Tetragonal Ba2CrNbS5O from first principles

This crystal was derived from Ba2CrNbO6 (Fm-3m) by replacing 83.3% of the O by S in an ordered pattern.

Our DFT code relaxed the cell in r2SCAN, with our DFT code's soft PAW datasets, plane waves to 500 eV, Gaussian smearing of 0.1 eV. A copy was also relaxed with PBEsol (our DFT code) and the hybrid HSE06 (our DFT code).

Computing times, on virtual CPUs of a shared AMD EPYC server
Method | k-points | One run
r2SCAN (our DFT code) | 7×7×7 | 4.3 min on 1 CPU
PBEsol (our DFT code) | 7×7×7 | 2.3 min on 1 CPU
LAK (VASP) | 7×7×7 | not given
HSE06 (our DFT code) | 7×7×7 | 69 s on 16 CPUs
PBEsol+DMFT (w2dynamics) | 6×6×6 | not given
One run is the wall time to compute the 10-atom cell from scratch, at fixed geometry with those k-points, plus any analysis of its bands, orbitals and charges, which differs between methods. DMFT's k-points and times are for primitive cells, which can have fewer atoms, and one run covers its bands and all the iterations of its loop.

A machine-learned potential finds that this structure, once disturbed, distorts and gains at least 12 meV per atom. r2SCAN tends to overstate a metal's moments. The formation energy's elemental references include the S8 molecule. The density of states is a broadened average over interpolated bands, and can be 20% or more from the value at the Fermi level itself. Bulk Ba2CrNbS5O was computed with parallel spins. At its relaxed geometry under PBEsol, the lower of two antiparallel starts ends about 55 meV per magnetic atom lower, so the moment, gap and stability given are not the ground state's.

The crystal is tetragonal (I4mm). Its primitive cell in fractional coordinates:
a, b, c = 6.91, 6.582, 6.582 Å; α, β, γ = 63.33°, 58.33°, 58.33°
S 0.7555 0.2445 0.2445
S 0.2492 0.7508 0.2468
S 0.7532 0.2468 0.7508
S 0.2492 0.2468 0.7508
S 0.7532 0.7508 0.2468
O 0.2614 0.7386 0.7386
Cr 0.0128 0.9872 0.9872
Nb 0.4712 0.5288 0.5288
Ba 0.2471 0.2529 0.2529
Ba 0.7471 0.7529 0.7529

Property | Method and value
Formation energy (eV/atom) | r2SCAN gives −1.813, PBEsol gives −1.583, HSE06 gives −1.695
Spin moment per atom (μB) | r2SCAN gives 0.30, PBEsol gives 0.29, HSE06 gives 0.30
Volume per atom (Å³) | r2SCAN gives 21.06, PBEsol gives 20.00, HSE06 gives 22.05
Density of states within 0.4 eV of E_F (states/eV per atom) | r2SCAN gives 0.16, PBEsol gives 0.31

It has no band gap in r2SCAN. Dynamical mean-field theory (PBEsol+DMFT in w2dynamics; U = 5.7 eV and J = 0.7 eV on Cr d; U = 3.1 eV and J = 0.48 eV on Nb d; a static U of 8 eV on O p and 3 eV on S p) describes the paramagnet at 600 K. Such results depend on U and J, and some true Mott insulators stay metals. The paramagnet is a bad metal, in which d electrons of Cr scatter too strongly to form quasiparticles, so it has no mass enhancement. It has unscreened d moments of up to 3.1 μB.

At 0 K, r2SCAN finds it unstable in this magnetic order.